Relaxed structures: Ga3Al3As2PSb3

The P and As atoms of Ga3Al3As2PSb3 were arranged in different patterns on the sites that they share. All patterns used one cell of 24 atoms with 6 of these sites, and the atoms and the lattice relaxed.

Ga3Al3As2PSb3 (P31m), P31m order with 67% unlike pairs, relaxed in PBE (VASP):
{"group": "P31m", "cell": {"a": 7.239, "c": 6.906}, "sites": [["Al", "3c", 0, 0.3237, 0.0185], ["As", "2b", "1/3", "2/3", 0.1234], ["Ga", "1a", 0, 0, 0.4719], ["Ga", "2b", "1/3", "2/3", 0.4854], ["P", "1a", 0, 0, 0.1233], ["Sb", "3c", 0, 0.33, 0.6274]]}

Ga3Al3As2PSb3 (P31m), P31m order with 33% unlike pairs, relaxed in PBE (VASP):
{"group": "P31m", "cell": {"a": 7.24, "c": 13.814}, "sites": [["Al", "3c", 0, 0.3335, 0.507], ["Al", "3c", 0, 0.3429, 0.0115], ["As", "1a", 0, 0, 0.0608], ["As", "1a", 0, 0, 0.5627], ["As", "2b", "1/3", "2/3", 0.5615], ["Ga", "1a", 0, 0, 0.2409], ["Ga", "1a", 0, 0, 0.7446], ["Ga", "2b", "1/3", "2/3", 0.2365], ["Ga", "2b", "1/3", "2/3", 0.7421], ["P", "2b", "1/3", "2/3", 0.0619], ["Sb", "3c", 0, 0.3348, 0.3115], ["Sb", "3c", 0, 0.3352, 0.8159]]}
